Crystal record: Co3Zr2S2 (R-3m)

Co3Zr2S2 was modelled from Co3Sn2S2 (R-3m) by replacing Sn by Zr.

The geometry is from PBEsol (420 eV cutoff) under symmetry constraints. Values from the machine-learned potential MACE-MPA-0 follow a separate relaxation.

Computing times, on virtual CPUs of a shared Intel Xeon (Granite Rapids) server
Method | k-points | One run
PBEsol | 8×8×8 | 49 s on 1 CPU
r2SCAN+rVV10 | 8×8×8 | 47 s on 1 CPU
MACE-MPA-0 | n/a | under 1 s on 1 CPU
One run is the wall time to compute the 7-atom cell from scratch, at fixed geometry with those k-points, plus any analysis of its bands, orbitals and charges, which differs between methods.

The density of states is a broadened average over interpolated bands, and can be 20% or more from the value at the Fermi level itself. The properties listed below are for a state with no moment on Co. The formation energy's elemental references include the S8 molecule.

The crystal is trigonal, R-3m (No. 166, hexagonal axes), with a = 5.132 Å, c = 13.064 Å. Its sites are S 6c (0, 0, 0.2881); Co 9d (0, 1/2, 1/2); Zr 3b (0, 0, 1/2), 3a (0, 0, 0).

At 0 K, PBEsol finds no imaginary vibration at the zone centre, though MACE-MPA-0 finds it unstable, with imaginary vibration at the zone centre (down to 39i cm⁻¹).

Property | PBEsol | MACE-MPA-0
Formation energy (eV/atom) | −0.741 | −0.607
Volume per atom (Å³) | 14.19 | 14.61
Bulk modulus (GPa) | 159 | 139
Density of states at E_F (states/eV per atom) | 0.68 | n/a
Shear modulus (GPa) | 82 | 66
Debye temperature from elasticity (K) | 467 | 421
Highest phonon at Γ (cm⁻¹) | 409 | 330

It has no band gap in PBEsol.